Relaxed structures: Cu13Zn3

In Cu13Zn3, one Zn atom in 9 (site 2 of 2) was replaced by Mg or Cd. All runs used one cell of 48 atoms, in which the atoms and the lattice relaxed.

Mg substituting for Zn (site 2 of 2) in Cu13Zn3 (P-6m2), 1 in 9, relaxed in r2SCAN:
{"group": "P31m", "cell": {"a": 8.868, "c": 8.36}, "sites": [["Cu", "3c", 0, 0.1717, 0.0032], ["Cu", "3c", 0, 0.5005, 0.7516], ["Cu", "3c", 0, 0.5006, 0.2486], ["Cu", "3c", 0, 0.6685, 0.9992], ["Cu", "3c", 0, 0.8284, 0.4962], ["Cu", "6d", 0.1648, 0.6651, 0.4998], ["Cu", "6d", 0.1649, 0.4998, 0.0003], ["Cu", "6d", 0.1668, 0.832, 0.2485], ["Cu", "6d", 0.1682, 0.8303, 0.7515], ["Mg", "1a", 0, 0, 0.7505], ["Zn", "1a", 0, 0, 0.249], ["Zn", "2b", "1/3", "2/3", 0.2494], ["Zn", "2b", "1/3", "2/3", 0.7506], ["Zn", "3c", 0, 0.3315, 0.5011]]}

Mg substituting for Zn (site 2 of 2) in Cu13Zn3 (P-6m2), 1 in 9, relaxed in PBEsol:
{"group": "P31m", "cell": {"a": 8.836, "c": 8.328}, "sites": [["Cu", "3c", 0, 0.1716, 0.5037], ["Cu", "3c", 0, 0.3316, 0.0007], ["Cu", "3c", 0, 0.4994, 0.7514], ["Cu", "3c", 0, 0.4995, 0.2485], ["Cu", "3c", 0, 0.8284, 0.9968], ["Cu", "6d", 0.1648, 0.4996, 0.5002], ["Cu", "6d", 0.1649, 0.6652, 0.9997], ["Cu", "6d", 0.1668, 0.3348, 0.7515], ["Cu", "6d", 0.1682, 0.3379, 0.2485], ["Mg", "1a", 0, 0, 0.2495], ["Zn", "1a", 0, 0, 0.7509], ["Zn", "2b", "1/3", "2/3", 0.2494], ["Zn", "2b", "1/3", "2/3", 0.7505], ["Zn", "3c", 0, 0.6684, 0.499]]}

Mg substituting for Zn (site 2 of 2) in Cu13Zn3 (P-6m2), 1 in 9, relaxed in HSE06:
{"group": "P31m", "cell": {"a": 8.996, "c": 8.504}, "sites": [["Cu", "3c", 0, 0.1715, 0.003], ["Cu", "3c", 0, 0.5005, 0.7516], ["Cu", "3c", 0, 0.5005, 0.2487], ["Cu", "3c", 0, 0.6683, 0.9993], ["Cu", "3c", 0, 0.8286, 0.4964], ["Cu", "6d", 0.1648, 0.6652, 0.4998], ["Cu", "6d", 0.165, 0.4997, 0.0003], ["Cu", "6d", 0.1668, 0.832, 0.2485], ["Cu", "6d", 0.1682, 0.8304, 0.7516], ["Mg", "1a", 0, 0, 0.7505], ["Zn", "1a", 0, 0, 0.2488], ["Zn", "2b", "1/3", "2/3", 0.2492], ["Zn", "2b", "1/3", "2/3", 0.7508], ["Zn", "3c", 0, 0.3317, 0.5011]]}

Cd substituting for Zn (site 2 of 2) in Cu13Zn3 (P-6m2), 1 in 9, relaxed in r2SCAN:
{"group": "P31m", "cell": {"a": 8.884, "c": 8.373}, "sites": [["Cd", "1a", 0, 0, 0.7504], ["Cu", "3c", 0, 0.1731, 0.0053], ["Cu", "3c", 0, 0.5003, 0.7515], ["Cu", "3c", 0, 0.5007, 0.2486], ["Cu", "3c", 0, 0.6677, 0.9998], ["Cu", "3c", 0, 0.827, 0.4941], ["Cu", "6d", 0.1649, 0.6651, 0.4994], ["Cu", "6d", 0.165, 0.5001, 0.0007], ["Cu", "6d", 0.1669, 0.8319, 0.2485], ["Cu", "6d", 0.1698, 0.8287, 0.7516], ["Zn", "1a", 0, 0, 0.2489], ["Zn", "2b", "1/3", "2/3", 0.2495], ["Zn", "2b", "1/3", "2/3", 0.7507], ["Zn", "3c", 0, 0.3323, 0.5004]]}

Cd substituting for Zn (site 2 of 2) in Cu13Zn3 (P-6m2), 1 in 9, relaxed in PBEsol:
{"group": "P31m", "cell": {"a": 8.851, "c": 8.338}, "sites": [["Cd", "1a", 0, 0, 0.7503], ["Cu", "3c", 0, 0.1728, 0.005], ["Cu", "3c", 0, 0.5003, 0.7515], ["Cu", "3c", 0, 0.5007, 0.2486], ["Cu", "3c", 0, 0.6675, 0.9998], ["Cu", "3c", 0, 0.8272, 0.4944], ["Cu", "6d", 0.1649, 0.6651, 0.4994], ["Cu", "6d", 0.165, 0.5, 0.0007], ["Cu", "6d", 0.1669, 0.8319, 0.2486], ["Cu", "6d", 0.1696, 0.8289, 0.7516], ["Zn", "1a", 0, 0, 0.249], ["Zn", "2b", "1/3", "2/3", 0.2495], ["Zn", "2b", "1/3", "2/3", 0.7506], ["Zn", "3c", 0, 0.3324, 0.5003]]}

Cd substituting for Zn (site 2 of 2) in Cu13Zn3 (P-6m2), 1 in 9, relaxed in HSE06:
{"group": "P31m", "cell": {"a": 9.01, "c": 8.519}, "sites": [["Cd", "1a", 0, 0, 0.7506], ["Cu", "3c", 0, 0.1727, 0.005], ["Cu", "3c", 0, 0.5003, 0.7516], ["Cu", "3c", 0, 0.5007, 0.2486], ["Cu", "3c", 0, 0.6676, 0.9998], ["Cu", "3c", 0, 0.8275, 0.4945], ["Cu", "6d", 0.165, 0.6652, 0.4995], ["Cu", "6d", 0.1651, 0.5, 0.0007], ["Cu", "6d", 0.1669, 0.832, 0.2486], ["Cu", "6d", 0.1696, 0.8289, 0.7516], ["Zn", "1a", 0, 0, 0.2487], ["Zn", "2b", "1/3", "2/3", 0.2493], ["Zn", "2b", "1/3", "2/3", 0.7509], ["Zn", "3c", 0, 0.3325, 0.5002]]}
